Relaxed structures: Co2Al3

In Co2Al3, one Co atom in 10 was replaced by Mn, Cu or Zn. All runs used one cell of 25 atoms, in which the atoms and the lattice relaxed.

Co2Al3 (I4/mmm), spin-polarized, relaxed in HISS:
{"group": "I4/mmm", "cell": {"a": 2.916, "c": 14.281}, "sites": [["Al", "2a", 0, 0, 0], ["Al", "4e", 0, 0, 0.1873], ["Co", "4e", 0, 0, 0.398]]}

Co2Al3 (I4/mmm), spin-polarized, relaxed in HSE06:
{"group": "I4/mmm", "cell": {"a": 2.928, "c": 14.306}, "sites": [["Al", "2a", 0, 0, 0], ["Al", "4e", 0, 0, 0.1875], ["Co", "4e", 0, 0, 0.3981]]}

Mn substituting for Co in Co2Al3 (I4/mmm), 1 in 10, spin-polarized, relaxed in r2SCAN:
{"group": "I4", "cell": {"a": 6.593, "c": 14.28}, "sites": [["Al", "2a", 0, 0, 0.2135], ["Al", "2a", 0, 0, 0.4005], ["Al", "2a", 0, 0, 0.5894], ["Al", "8c", 0.0997, 0.7047, 0.0883], ["Al", "8c", 0.1012, 0.6938, 0.7081], ["Al", "8c", 0.1061, 0.6848, 0.9019], ["Co", "2a", 0, 0, 0.993], ["Co", "8c", 0.101, 0.7001, 0.5034], ["Co", "8c", 0.1068, 0.6979, 0.297], ["Mn", "2a", 0, 0, 0.8085]]}

Mn substituting for Co in Co2Al3 (I4/mmm), 1 in 10, spin-polarized, relaxed in PBEsol:
{"group": "I4", "cell": {"a": 6.548, "c": 14.134}, "sites": [["Al", "2a", 0, 0, 0.4109], ["Al", "2a", 0, 0, 0.6008], ["Al", "2a", 0, 0, 0.7924], ["Al", "8c", 0.0991, 0.7007, 0.0994], ["Al", "8c", 0.0992, 0.7006, 0.2881], ["Al", "8c", 0.0993, 0.6985, 0.9115], ["Co", "2a", 0, 0, 0.201], ["Co", "8c", 0.0988, 0.7009, 0.7011], ["Co", "8c", 0.1002, 0.7028, 0.4993], ["Mn", "2a", 0, 0, 0.9975]]}

Mn substituting for Co in Co2Al3 (I4/mmm), 1 in 10, spin-polarized, relaxed in HISS:
{"group": "I4", "cell": {"a": 6.575, "c": 14.366}, "sites": [["Al", "2a", 0, 0, 0.4149], ["Al", "2a", 0, 0, 0.6006], ["Al", "2a", 0, 0, 0.7878], ["Al", "8c", 0.0994, 0.7047, 0.2866], ["Al", "8c", 0.1021, 0.6919, 0.9091], ["Al", "8c", 0.1069, 0.6837, 0.1027], ["Co", "2a", 0, 0, 0.1946], ["Co", "8c", 0.1006, 0.7002, 0.7034], ["Co", "8c", 0.106, 0.6983, 0.4968], ["Mn", "2a", 0, 0, 0.0073]]}

Mn substituting for Co in Co2Al3 (I4/mmm), 1 in 10, spin-polarized, relaxed in HSE06:
{"group": "I4", "cell": {"a": 6.599, "c": 14.385}, "sites": [["Al", "2a", 0, 0, 0.415], ["Al", "2a", 0, 0, 0.6007], ["Al", "2a", 0, 0, 0.7881], ["Al", "8c", 0.0994, 0.705, 0.287], ["Al", "8c", 0.1018, 0.6926, 0.909], ["Al", "8c", 0.107, 0.6836, 0.1024], ["Co", "2a", 0, 0, 0.1933], ["Co", "8c", 0.1007, 0.7002, 0.7035], ["Co", "8c", 0.1063, 0.698, 0.4968], ["Mn", "2a", 0, 0, 0.0082]]}

Cu substituting for Co in Co2Al3 (I4/mmm), 1 in 10, spin-polarized, relaxed in r2SCAN:
{"group": "I4", "cell": {"a": 6.583, "c": 14.265}, "sites": [["Al", "2a", 0, 0, 0.4115], ["Al", "2a", 0, 0, 0.6001], ["Al", "2a", 0, 0, 0.7867], ["Al", "8c", 0.1012, 0.7013, 0.2888], ["Al", "8c", 0.1015, 0.6953, 0.9086], ["Al", "8c", 0.1036, 0.6908, 0.102], ["Co", "2a", 0, 0, 0.1998], ["Co", "8c", 0.1016, 0.6993, 0.7025], ["Co", "8c", 0.1029, 0.6988, 0.4979], ["Cu", "2a", 0, 0, 0.0022]]}

Cu substituting for Co in Co2Al3 (I4/mmm), 1 in 10, spin-polarized, relaxed in PBEsol:
{"group": "I4", "cell": {"a": 6.588, "c": 14.061}, "sites": [["Al", "2a", 0, 0, 0.4106], ["Al", "2a", 0, 0, 0.5987], ["Al", "2a", 0, 0, 0.7861], ["Al", "8c", 0.1009, 0.7001, 0.2896], ["Al", "8c", 0.1011, 0.6994, 0.9102], ["Al", "8c", 0.103, 0.6943, 0.1009], ["Co", "2a", 0, 0, 0.2019], ["Co", "8c", 0.0967, 0.6995, 0.4973], ["Co", "8c", 0.1016, 0.6988, 0.7014], ["Cu", "2a", 0, 0, 0.0049]]}

Cu substituting for Co in Co2Al3 (I4/mmm), 1 in 10, spin-polarized, relaxed in HISS:
{"group": "I4", "cell": {"a": 6.585, "c": 14.309}, "sites": [["Al", "2a", 0, 0, 0.413], ["Al", "2a", 0, 0, 0.6005], ["Al", "2a", 0, 0, 0.7857], ["Al", "8c", 0.1013, 0.7013, 0.2877], ["Al", "8c", 0.1025, 0.693, 0.9089], ["Al", "8c", 0.1049, 0.6885, 0.1024], ["Co", "2a", 0, 0, 0.1996], ["Co", "8c", 0.1018, 0.6995, 0.7032], ["Co", "8c", 0.104, 0.6979, 0.4981], ["Cu", "2a", 0, 0, 0.9999]]}

Cu substituting for Co in Co2Al3 (I4/mmm), 1 in 10, spin-polarized, relaxed in HSE06:
{"group": "I4", "cell": {"a": 6.606, "c": 14.33}, "sites": [["Al", "2a", 0, 0, 0.4129], ["Al", "2a", 0, 0, 0.6004], ["Al", "2a", 0, 0, 0.7858], ["Al", "8c", 0.1013, 0.7018, 0.2878], ["Al", "8c", 0.1024, 0.6929, 0.9088], ["Al", "8c", 0.1046, 0.6889, 0.1024], ["Co", "2a", 0, 0, 0.1993], ["Co", "8c", 0.1017, 0.6994, 0.7033], ["Co", "8c", 0.1043, 0.6981, 0.498], ["Cu", "2a", 0, 0, 0.0006]]}

Zn substituting for Co in Co2Al3 (I4/mmm), 1 in 10, spin-polarized, relaxed in r2SCAN:
{"group": "I4", "cell": {"a": 6.624, "c": 14.177}, "sites": [["Al", "2a", 0, 0, 0.4111], ["Al", "2a", 0, 0, 0.5997], ["Al", "2a", 0, 0, 0.7865], ["Al", "8c", 0.1016, 0.7024, 0.2892], ["Al", "8c", 0.1025, 0.693, 0.908], ["Al", "8c", 0.1062, 0.6856, 0.1021], ["Co", "2a", 0, 0, 0.199], ["Co", "8c", 0.1018, 0.6993, 0.4967], ["Co", "8c", 0.1023, 0.699, 0.7034], ["Zn", "2a", 0, 0, 0.0056]]}

Zn substituting for Co in Co2Al3 (I4/mmm), 1 in 10, spin-polarized, relaxed in PBEsol:
{"group": "I4", "cell": {"a": 6.612, "c": 14.101}, "sites": [["Al", "2a", 0, 0, 0.4115], ["Al", "2a", 0, 0, 0.599], ["Al", "2a", 0, 0, 0.7863], ["Al", "8c", 0.1014, 0.7022, 0.2892], ["Al", "8c", 0.1019, 0.6946, 0.9087], ["Al", "8c", 0.1059, 0.6869, 0.1018], ["Co", "2a", 0, 0, 0.1992], ["Co", "8c", 0.1005, 0.6994, 0.4968], ["Co", "8c", 0.1027, 0.6986, 0.7023], ["Zn", "2a", 0, 0, 0.0084]]}

Zn substituting for Co in Co2Al3 (I4/mmm), 1 in 10, spin-polarized, relaxed in HISS (doubtful):
{"group": "I4", "cell": {"a": 6.624, "c": 14.339}, "sites": [["Al", "2a", 0, 0, 0.4134], ["Al", "2a", 0, 0, 0.6011], ["Al", "2a", 0, 0, 0.7863], ["Al", "8c", 0.102, 0.703, 0.2874], ["Al", "8c", 0.1041, 0.6875, 0.9068], ["Al", "8c", 0.108, 0.6818, 0.1038], ["Co", "2a", 0, 0, 0.1977], ["Co", "8c", 0.1022, 0.6995, 0.7041], ["Co", "8c", 0.1059, 0.6974, 0.498], ["Zn", "2a", 0, 0, 0.0013]]}

Zn substituting for Co in Co2Al3 (I4/mmm), 1 in 10, spin-polarized, relaxed in HSE06 (doubtful):
{"group": "I4", "cell": {"a": 6.649, "c": 14.35}, "sites": [["Al", "2a", 0, 0, 0.4134], ["Al", "2a", 0, 0, 0.601], ["Al", "2a", 0, 0, 0.7864], ["Al", "8c", 0.1019, 0.7036, 0.2876], ["Al", "8c", 0.1039, 0.6875, 0.9066], ["Al", "8c", 0.1079, 0.6819, 0.1037], ["Co", "2a", 0, 0, 0.1973], ["Co", "8c", 0.1021, 0.6994, 0.7043], ["Co", "8c", 0.1062, 0.6976, 0.4978], ["Zn", "2a", 0, 0, 0.0021]]}
